HgPbSeTe (R3m)

HgPbSeTe was modelled from HgZnSeTe (R3m; itself made from HgTe by substitution) by replacing Zn by Pb.

We optimised the atoms and lattice with plane-wave PBE in our DFT code, keeping the symmetry. We then ran the hybrid PBE0 (VASP) and LAK (VASP) on the result. For comparison we relaxed it with the machine-learned potential PET-MAD-S 1.6.

Computing times, on virtual CPUs of a shared Intel Xeon (Granite Rapids) server
Method | k-points | One run
PBE (our DFT code) | 7×7×7 | 86 s on 1 CPU
LAK (VASP) | 7×7×7 | not given
PBE0 (VASP) | 4×4×4 | not given
PET-MAD-S 1.6 | n/a | under 1 s on 1 CPU
One run is the wall time to compute the 4-atom cell from scratch, at fixed geometry with those k-points, plus any analysis of its bands, orbitals and charges, which differs between methods.

A machine-learned potential finds that this structure, once disturbed, distorts and gains at least 55 meV per atom. The PBE0 k-mesh misses a band edge, which was reached by a step of 0.17 eV along the PBE bands. Spin-orbit coupling is left out of the properties listed below, though the crystal holds Hg, Pb and Te.

Property | Method and value
Band gap (eV) | PBE gives 0.13, PBE0 gives 1.31, LAK gives 0.38
Formation energy (eV/atom) | PBE gives −0.250, PET-MAD-S 1.6 gives −0.312
Volume per atom (Å³) | PBE gives 39.23, PET-MAD-S 1.6 gives 38.09
Harmonic-mean electron mass (m_e) | LAK gives 0.074
Harmonic-mean hole mass (m_e) | LAK gives 0.75
Highest TO phonon at Γ (cm⁻¹) | PBE gives 136, PET-MAD-S 1.6 gives 148

At 0 K, PBE finds almost no stiffness against one strain.

{"space_group": "R3m (No. 160, hexagonal axes)", "abc_angstrom": [4.737, 4.737, 24.227], "angles": [90, 90, 120], "sites": [["Pb", "3a", 0, 0, 0.996], ["Se", "3a", 0, 0, 0.6178], ["Te", "3a", 0, 0, 0.1328], ["Hg", "3a", 0, 0, 0.5034]]}

Hg has 1 Se at 2.77 and 3 Te at 2.88 Å.